Relaxed structures: WPd4Au

In WPd4Au, one Pd atom in 24 (next to 4 Au, 7 Pd and 1 W) was replaced by Li or Ni. All runs used one cell of 36 atoms, in which the atoms and the lattice relaxed.

WPd4Au (Pmmm), relaxed in r2SCAN+rVV10:
{"group": "Pmmm", "cell": {"a": 2.784, "b": 3.956, "c": 8.23}, "sites": [["Au", "1h", 0.5, 0.5, 0.5], ["Pd", "2q", 0, 0, 0.3217], ["Pd", "2t", 0.5, 0.5, 0.1602], ["W", "1a", 0, 0, 0]]}

WPd4Au (Pmmm), relaxed in HSE06:
{"group": "Pmmm", "cell": {"a": 2.796, "b": 3.966, "c": 8.241}, "sites": [["Au", "1h", 0.5, 0.5, 0.5], ["Pd", "2q", 0, 0, 0.3196], ["Pd", "2t", 0.5, 0.5, 0.1594], ["W", "1a", 0, 0, 0]]}

WPd4Au (Pmmm), relaxed in HSE12s:
{"group": "Pmmm", "cell": {"a": 2.79, "b": 3.967, "c": 8.23}, "sites": [["Au", "1h", 0.5, 0.5, 0.5], ["Pd", "2q", 0, 0, 0.319], ["Pd", "2t", 0.5, 0.5, 0.1592], ["W", "1a", 0, 0, 0]]}

Li substituting for Pd (next to 4 Au, 7 Pd and 1 W) in WPd4Au (Pmmm), 1 in 24, relaxed in r2SCAN:
{"group": "Amm2", "cell": {"a": 8.372, "b": 7.918, "c": 16.559}, "sites": [["Au", "4e", 0.5, 0.2478, 0.7498], ["Au", "8f", 0.1658, 0.2489, 0.249], ["Li", "2a", 0, 0, 0.1728], ["Pd", "2a", 0, 0, 0.3392], ["Pd", "2a", 0, 0, 0.6589], ["Pd", "2a", 0, 0, 0.8381], ["Pd", "4c", 0.3311, 0, 0.6587], ["Pd", "4c", 0.3319, 0, 0.1616], ["Pd", "4c", 0.3334, 0, 0.3385], ["Pd", "4c", 0.3336, 0, 0.8402], ["Pd", "4e", 0.5, 0.2485, 0.0802], ["Pd", "4e", 0.5, 0.2486, 0.4204], ["Pd", "8f", 0.165, 0.242, 0.0803], ["Pd", "8f", 0.1668, 0.2481, 0.4201], ["W", "2a", 0, 0, 0.5012], ["W", "2a", 0, 0, 0.993], ["W", "4c", 0.3325, 0, 0.9999], ["W", "4c", 0.3338, 0, 0.5002]]}

Li substituting for Pd (next to 4 Au, 7 Pd and 1 W) in WPd4Au (Pmmm), 1 in 24, relaxed in PBEsol:
{"group": "Amm2", "cell": {"a": 8.326, "b": 7.854, "c": 16.436}, "sites": [["Au", "4e", 0.5, 0.2484, 0.7498], ["Au", "8f", 0.1658, 0.2489, 0.2491], ["Li", "2a", 0, 0, 0.1725], ["Pd", "2a", 0, 0, 0.3386], ["Pd", "2a", 0, 0, 0.66], ["Pd", "2a", 0, 0, 0.8374], ["Pd", "4c", 0.3314, 0, 0.6599], ["Pd", "4c", 0.332, 0, 0.162], ["Pd", "4c", 0.3332, 0, 0.3379], ["Pd", "4c", 0.3337, 0, 0.8393], ["Pd", "4e", 0.5, 0.2488, 0.4201], ["Pd", "4e", 0.5, 0.249, 0.0805], ["Pd", "8f", 0.1653, 0.2432, 0.0806], ["Pd", "8f", 0.1668, 0.2484, 0.4198], ["W", "2a", 0, 0, 0.5009], ["W", "2a", 0, 0, 0.9934], ["W", "4c", 0.3326, 0, 0], ["W", "4c", 0.3336, 0, 0.5001]]}

Li substituting for Pd (next to 4 Au, 7 Pd and 1 W) in WPd4Au (Pmmm), 1 in 24, relaxed in r2SCAN+rVV10:
{"group": "Amm2", "cell": {"a": 8.34, "b": 7.888, "c": 16.481}, "sites": [["Au", "4e", 0.5, 0.248, 0.7498], ["Au", "8f", 0.1657, 0.2486, 0.249], ["Li", "2a", 0, 0, 0.1728], ["Pd", "2a", 0, 0, 0.3389], ["Pd", "2a", 0, 0, 0.6595], ["Pd", "2a", 0, 0, 0.8377], ["Pd", "4c", 0.3312, 0, 0.6593], ["Pd", "4c", 0.3318, 0, 0.1619], ["Pd", "4c", 0.3334, 0, 0.3382], ["Pd", "4c", 0.3335, 0, 0.8397], ["Pd", "4e", 0.5, 0.2487, 0.0804], ["Pd", "4e", 0.5, 0.2489, 0.4201], ["Pd", "8f", 0.165, 0.2422, 0.0806], ["Pd", "8f", 0.1669, 0.2482, 0.4198], ["W", "2a", 0, 0, 0.5011], ["W", "2a", 0, 0, 0.9933], ["W", "4c", 0.3326, 0, 0.9999], ["W", "4c", 0.3337, 0, 0.5002]]}

Li substituting for Pd (next to 4 Au, 7 Pd and 1 W) in WPd4Au (Pmmm), 1 in 24, relaxed in HSE06:
{"group": "Amm2", "cell": {"a": 8.37, "b": 7.909, "c": 16.521}, "sites": [["Au", "4e", 0.5, 0.2475, 0.7497], ["Au", "8f", 0.1659, 0.2495, 0.2491], ["Li", "2a", 0, 0, 0.1732], ["Pd", "2a", 0, 0, 0.3396], ["Pd", "2a", 0, 0, 0.6579], ["Pd", "2a", 0, 0, 0.8387], ["Pd", "4c", 0.3309, 0, 0.6576], ["Pd", "4c", 0.332, 0, 0.1614], ["Pd", "4c", 0.3335, 0, 0.841], ["Pd", "4c", 0.3336, 0, 0.339], ["Pd", "4e", 0.5, 0.248, 0.0799], ["Pd", "4e", 0.5, 0.2485, 0.4205], ["Pd", "8f", 0.1647, 0.2407, 0.0802], ["Pd", "8f", 0.1668, 0.2476, 0.4203], ["W", "2a", 0, 0, 0.5014], ["W", "2a", 0, 0, 0.992], ["W", "4c", 0.3323, 0, 0.9996], ["W", "4c", 0.3344, 0, 0.5003]]}

Li substituting for Pd (next to 4 Au, 7 Pd and 1 W) in WPd4Au (Pmmm), 1 in 24, relaxed in HSE12s:
{"group": "Amm2", "cell": {"a": 8.353, "b": 7.907, "c": 16.506}, "sites": [["Au", "4e", 0.5, 0.2474, 0.7497], ["Au", "8f", 0.166, 0.2498, 0.2492], ["Li", "2a", 0, 0, 0.1734], ["Pd", "2a", 0, 0, 0.3398], ["Pd", "2a", 0, 0, 0.6575], ["Pd", "2a", 0, 0, 0.839], ["Pd", "4c", 0.3309, 0, 0.6572], ["Pd", "4c", 0.3318, 0, 0.1613], ["Pd", "4c", 0.3335, 0, 0.8414], ["Pd", "4c", 0.3336, 0, 0.3393], ["Pd", "4e", 0.5, 0.2477, 0.0798], ["Pd", "4e", 0.5, 0.2484, 0.4206], ["Pd", "8f", 0.1646, 0.2403, 0.0801], ["Pd", "8f", 0.1668, 0.2474, 0.4204], ["W", "2a", 0, 0, 0.5015], ["W", "2a", 0, 0, 0.9919], ["W", "4c", 0.3324, 0, 0.9996], ["W", "4c", 0.3346, 0, 0.5003]]}

Ni substituting for Pd (next to 4 Au, 7 Pd and 1 W) in WPd4Au (Pmmm), 1 in 24, relaxed in r2SCAN:
{"group": "Amm2", "cell": {"a": 8.365, "b": 7.931, "c": 16.491}, "sites": [["Au", "4e", 0.5, 0.2493, 0.75], ["Au", "8f", 0.1647, 0.2454, 0.7509], ["Ni", "2a", 0, 0, 0.8451], ["Pd", "2a", 0, 0, 0.1611], ["Pd", "2a", 0, 0, 0.3389], ["Pd", "2a", 0, 0, 0.6605], ["Pd", "4c", 0.3296, 0, 0.8394], ["Pd", "4c", 0.3325, 0, 0.1613], ["Pd", "4c", 0.3326, 0, 0.3392], ["Pd", "4c", 0.3335, 0, 0.6601], ["Pd", "4e", 0.5, 0.2493, 0.0798], ["Pd", "4e", 0.5, 0.2496, 0.9196], ["Pd", "8f", 0.165, 0.2474, 0.9192], ["Pd", "8f", 0.1666, 0.2496, 0.0797], ["W", "2a", 0, 0, 0.4995], ["W", "2a", 0, 0, 0.9973], ["W", "4c", 0.3331, 0, 0.4997], ["W", "4c", 0.3336, 0, 0]]}

Ni substituting for Pd (next to 4 Au, 7 Pd and 1 W) in WPd4Au (Pmmm), 1 in 24, relaxed in PBEsol:
{"group": "Amm2", "cell": {"a": 8.316, "b": 7.865, "c": 16.378}, "sites": [["Au", "4e", 0.5, 0.2494, 0.2499], ["Au", "8f", 0.1648, 0.2459, 0.2491], ["Ni", "2a", 0, 0, 0.157], ["Pd", "2a", 0, 0, 0.3385], ["Pd", "2a", 0, 0, 0.6617], ["Pd", "2a", 0, 0, 0.8383], ["Pd", "4c", 0.3299, 0, 0.1613], ["Pd", "4c", 0.3325, 0, 0.8381], ["Pd", "4c", 0.3325, 0, 0.6615], ["Pd", "4c", 0.3335, 0, 0.339], ["Pd", "4e", 0.5, 0.2495, 0.9199], ["Pd", "4e", 0.5, 0.2497, 0.0806], ["Pd", "8f", 0.1651, 0.2474, 0.081], ["Pd", "8f", 0.1665, 0.2498, 0.92], ["W", "2a", 0, 0, 0.0023], ["W", "2a", 0, 0, 0.5004], ["W", "4c", 0.3331, 0, 0.5004], ["W", "4c", 0.3335, 0, 0.9999]]}

Ni substituting for Pd (next to 4 Au, 7 Pd and 1 W) in WPd4Au (Pmmm), 1 in 24, relaxed in r2SCAN+rVV10:
{"group": "Amm2", "cell": {"a": 8.331, "b": 7.902, "c": 16.417}, "sites": [["Au", "4e", 0.5, 0.2493, 0.7501], ["Au", "8f", 0.1647, 0.2455, 0.7509], ["Ni", "2a", 0, 0, 0.8441], ["Pd", "2a", 0, 0, 0.1615], ["Pd", "2a", 0, 0, 0.3385], ["Pd", "2a", 0, 0, 0.6611], ["Pd", "4c", 0.3297, 0, 0.8391], ["Pd", "4c", 0.3325, 0, 0.1617], ["Pd", "4c", 0.3326, 0, 0.3388], ["Pd", "4c", 0.3335, 0, 0.6605], ["Pd", "4e", 0.5, 0.2493, 0.08], ["Pd", "4e", 0.5, 0.2497, 0.9194], ["Pd", "8f", 0.165, 0.2474, 0.919], ["Pd", "8f", 0.1665, 0.2497, 0.0799], ["W", "2a", 0, 0, 0.4995], ["W", "2a", 0, 0, 0.9974], ["W", "4c", 0.3331, 0, 0.4997], ["W", "4c", 0.3336, 0, 0.0001]]}

Ni substituting for Pd (next to 4 Au, 7 Pd and 1 W) in WPd4Au (Pmmm), 1 in 24, relaxed in HSE06:
{"group": "Amm2", "cell": {"a": 8.37, "b": 7.922, "c": 16.437}, "sites": [["Au", "4e", 0.5, 0.2492, 0.25], ["Au", "8f", 0.1648, 0.2456, 0.2491], ["Ni", "2a", 0, 0, 0.1533], ["Pd", "2a", 0, 0, 0.34], ["Pd", "2a", 0, 0, 0.6605], ["Pd", "2a", 0, 0, 0.8393], ["Pd", "4c", 0.3299, 0, 0.16], ["Pd", "4c", 0.3325, 0, 0.8394], ["Pd", "4c", 0.3326, 0, 0.6602], ["Pd", "4c", 0.3335, 0, 0.3406], ["Pd", "4e", 0.5, 0.2491, 0.9204], ["Pd", "4e", 0.5, 0.2498, 0.0803], ["Pd", "8f", 0.1653, 0.2478, 0.0806], ["Pd", "8f", 0.1665, 0.2496, 0.9205], ["W", "2a", 0, 0, 0.0032], ["W", "2a", 0, 0, 0.5003], ["W", "4c", 0.333, 0, 0.5003], ["W", "4c", 0.3335, 0, 0.0001]]}

Ni substituting for Pd (next to 4 Au, 7 Pd and 1 W) in WPd4Au (Pmmm), 1 in 24, relaxed in HSE12s:
{"group": "Amm2", "cell": {"a": 8.351, "b": 7.924, "c": 16.416}, "sites": [["Au", "4e", 0.5, 0.2491, 0.2501], ["Au", "8f", 0.1649, 0.2457, 0.2491], ["Ni", "2a", 0, 0, 0.1522], ["Pd", "2a", 0, 0, 0.3403], ["Pd", "2a", 0, 0, 0.6602], ["Pd", "2a", 0, 0, 0.8394], ["Pd", "4c", 0.3297, 0, 0.1597], ["Pd", "4c", 0.3326, 0, 0.8398], ["Pd", "4c", 0.3327, 0, 0.6599], ["Pd", "4c", 0.3334, 0, 0.3409], ["Pd", "4e", 0.5, 0.2492, 0.9206], ["Pd", "4e", 0.5, 0.2497, 0.0802], ["Pd", "8f", 0.1655, 0.2481, 0.0805], ["Pd", "8f", 0.1665, 0.2495, 0.9206], ["W", "2a", 0, 0, 0.0036], ["W", "2a", 0, 0, 0.5003], ["W", "4c", 0.333, 0, 0.5004], ["W", "4c", 0.3335, 0, 0.0001]]}
